Relaxed structures: ScAgGa

One point defect at a time was put into ScAgGa: Ga vacancy; Sc-on-Ga antisite; H interstitial. The perfect cell has 27 atoms. Its lattice was held, and the atoms relaxed.

ScAgGa (P31m), relaxed in r2SCAN:
{"group": "P31m", "cell": {"a": 7.455, "c": 3.424}, "sites": [["Ag", "1a", 0, 0, 0.0001], ["Ag", "2b", "1/3", "2/3", 0.4997], ["Ga", "3c", 0, 0.2803, 0.5002], ["Sc", "3c", 0, 0.614, 0]]}

ScAgGa (P31m), relaxed in PBEsol:
{"group": "P31m", "cell": {"a": 7.417, "c": 3.371}, "sites": [["Ag", "1a", 0, 0, 0.9999], ["Ag", "2b", "1/3", "2/3", 0.5003], ["Ga", "3c", 0, 0.7193, 0.4998], ["Sc", "3c", 0, 0.3859, 0]]}

A neutral Ga vacancy in ScAgGa (P31m), 27-atom cell, relaxed in r2SCAN:
26
Lattice="-7.4545 0 -3.4244 3.7273 6.4558 -3.4244 3.7273 -6.4558 -3.4244" pbc="T T T"
Ag -0.014 0.025 -10.183
Ga -1.087 -1.838 -8.625
Ga 2.135 0.022 -8.625
Ag -0.038 0.065 -7.102
Sc 1.443 -2.5 -6.869
Sc -2.245 3.889 -6.882
Sc -2.294 -3.932 -6.843
Sc -2.888 -0.01 -6.847
Sc 4.553 0.021 -6.843
Sc 1.453 2.496 -6.847
Ga -0.961 -1.717 -5.171
Ga 1.968 -0.026 -5.171
Ga -1.002 1.736 -5.202
Ag -3.719 2.151 -5.161
Ag -0.004 4.296 -5.161
Ag 0.009 -4.276 -5.126
Ag -3.684 -2.125 -5.114
Ag 3.698 -2.146 -5.126
Ag 3.683 2.128 -5.114
Ga 2.684 -4.649 -5.045
Ga -5.351 0.007 -5.047
Ga 2.669 4.638 -5.047
Sc 1.461 -2.53 -3.389
Sc -2.842 0.013 -3.414
Sc 1.41 2.467 -3.414
Ag 0.009 -0.016 -3.306

A neutral Ga vacancy in ScAgGa (P31m), 27-atom cell, relaxed in PBEsol:
26
Lattice="-7.417 0 -3.3715 3.7085 6.4234 -3.3715 3.7085 -6.4234 -3.3715" pbc="T T T"
Ag -0.012 0.021 -10.019
Ga -1.081 -1.838 -8.475
Ga 2.132 0.017 -8.475
Ag -0.055 0.095 -7
Sc 1.422 -2.463 -6.767
Sc -2.228 3.86 -6.768
Sc -2.3 -3.921 -6.731
Sc -2.886 -0.004 -6.748
Sc 4.546 0.032 -6.731
Sc 1.447 2.498 -6.748
Ag 0.01 -4.257 -5.066
Ag 3.681 -2.137 -5.066
Ga -0.962 -1.713 -5.109
Ga 1.965 -0.023 -5.109
Ga -1.001 1.733 -5.091
Ag -3.7 2.134 -5.055
Ag 0.002 4.271 -5.055
Ga 2.672 -4.628 -4.992
Ag -3.671 -2.111 -5.042
Ga -5.328 0.004 -4.967
Ag 3.664 2.124 -5.042
Ga 2.661 4.616 -4.967
Sc -2.828 -0.005 -3.357
Sc 1.419 2.446 -3.357
Sc 1.458 -2.525 -3.343
Ag 0.015 -0.026 -3.265

A neutral Sc-on-Ga antisite in ScAgGa (P31m), 27-atom cell, relaxed in r2SCAN:
27
Lattice="-7.4545 0 -3.4244 3.7273 6.4558 -3.4244 3.7273 -6.4558 -3.4244" pbc="T T T"
Sc -0.867 1.502 -8.653
Ga -1.018 -1.595 -8.593
Ga 1.89 0.085 -8.593
Sc -2.314 4.007 -6.942
Sc -2.051 -3.944 -6.838
Sc 1.53 -2.65 -6.828
Sc 4.441 -0.196 -6.838
Sc -2.768 -0.063 -6.777
Sc 1.438 2.365 -6.777
Ag 0.125 -0.216 -6.513
Ga -5.252 0.053 -5.358
Ga 2.58 4.575 -5.358
Ga -1.077 1.866 -5.345
Ag -3.734 2.254 -5.335
Ag -0.085 4.361 -5.335
Ag -3.721 -2.199 -5.123
Ag 3.765 2.122 -5.123
Ga 2.634 -4.562 -4.941
Ag 0.034 -4.331 -4.913
Ag 3.733 -2.195 -4.913
Ga -1.129 -1.864 -4.874
Ga 2.178 0.046 -4.874
Sc 1.349 -2.336 -3.388
Sc -2.97 0.16 -3.446
Ag -0.116 0.201 -3.413
Sc 1.347 2.652 -3.446
Ag 0.057 -0.099 -0.425

A neutral Sc-on-Ga antisite in ScAgGa (P31m), 27-atom cell, relaxed in PBEsol:
27
Lattice="-7.417 0 -3.3715 3.7085 6.4234 -3.3715 3.7085 -6.4234 -3.3715" pbc="T T T"
Ga -1.005 -1.595 -8.455
Ga 1.884 0.072 -8.455
Sc -0.876 1.517 -8.525
Sc -2.306 3.995 -6.837
Sc -2.033 -3.936 -6.732
Sc 1.51 -2.616 -6.721
Sc 4.425 -0.207 -6.732
Sc -2.749 -0.054 -6.674
Sc 1.421 2.354 -6.674
Ag 0.112 -0.194 -6.412
Ga -5.221 0.052 -5.262
Ag -3.711 2.241 -5.268
Ag -0.085 4.334 -5.268
Ga 2.566 4.548 -5.262
Ga -1.075 1.862 -5.245
Ag -3.702 -2.181 -5.045
Ag 3.739 2.116 -5.045
Ga 2.622 -4.541 -4.896
Ag 0.035 -4.314 -4.813
Ag 3.719 -2.187 -4.813
Ga -1.122 -1.865 -4.816
Ga 2.176 0.039 -4.816
Sc -2.947 0.162 -3.387
Ag -0.104 0.18 -3.372
Sc 1.333 2.633 -3.387
Sc 1.341 -2.323 -3.334
Ag 0.052 -0.09 -0.414

A neutral H interstitial in ScAgGa (P31m), 27-atom cell, relaxed in r2SCAN:
28
Lattice="-7.4545 0 -3.4244 3.7273 6.4558 -3.4244 3.7273 -6.4558 -3.4244" pbc="T T T"
Ga -1.05 -1.751 -8.669
Ga -1.053 1.853 -8.555
Ga 2.063 0.036 -8.472
Ag -3.673 -6.359 -6.864
Sc -2.856 -0.014 -6.887
Sc -2.266 4.078 -6.89
H -0.022 -4.249 -6.85
Sc -2.168 -3.884 -6.846
Sc 1.37 -2.572 -6.844
Ag -0.013 -0.035 -6.834
Sc 4.601 0.008 -6.82
Sc 1.355 2.523 -6.817
Ag -3.746 2.206 -5.398
Ga -5.382 0.06 -5.249
Ga -1.07 1.851 -5.233
Ag -3.72 -2.1 -5.141
Ag 3.698 -2.122 -5.137
Ga 2.064 0.047 -5.112
Ag 3.708 2.202 -5.131
Ag -0.039 4.377 -5.138
Ga 2.655 4.699 -5.126
Ga 2.67 -4.577 -5.042
Ga -1.08 -1.751 -5.034
Ag -0.024 -4.253 -4.886
Sc 1.342 2.547 -3.463
Sc 1.431 -2.379 -3.394
Ag -0.101 0.092 -3.406
Sc -2.995 0.16 -3.421

A neutral H interstitial in ScAgGa (P31m), 27-atom cell, relaxed in PBEsol:
28
Lattice="-7.417 0 -3.3715 3.7085 6.4234 -3.3715 3.7085 -6.4234 -3.3715" pbc="T T T"
Ga -1.046 -1.747 -8.525
Ga -1.047 1.846 -8.428
Ga 2.054 0.04 -8.349
Ag -3.663 -6.334 -6.765
Sc -2.843 -0.012 -6.781
Sc -2.256 4.055 -6.784
H -0.022 -4.228 -6.744
Sc -2.162 -3.871 -6.741
Sc 1.359 -2.551 -6.738
Ag -0.016 -0.023 -6.728
Sc 4.575 0.006 -6.714
Sc 1.348 2.514 -6.71
Ag -3.727 2.196 -5.32
Ga -5.347 0.061 -5.157
Ag -3.7 -2.088 -5.061
Ag 3.68 -2.112 -5.057
Ga -1.068 1.846 -5.139
Ag 3.69 2.19 -5.053
Ag -0.041 4.356 -5.058
Ga 2.638 4.67 -5.051
Ga 2.65 -4.552 -4.973
Ga -1.072 -1.746 -4.962
Ga 2.056 0.045 -5.036
Ag -0.025 -4.231 -4.803
Ag -0.089 0.087 -3.351
Sc -2.971 0.158 -3.367
Sc 1.337 2.534 -3.409
Sc 1.428 -2.369 -3.34
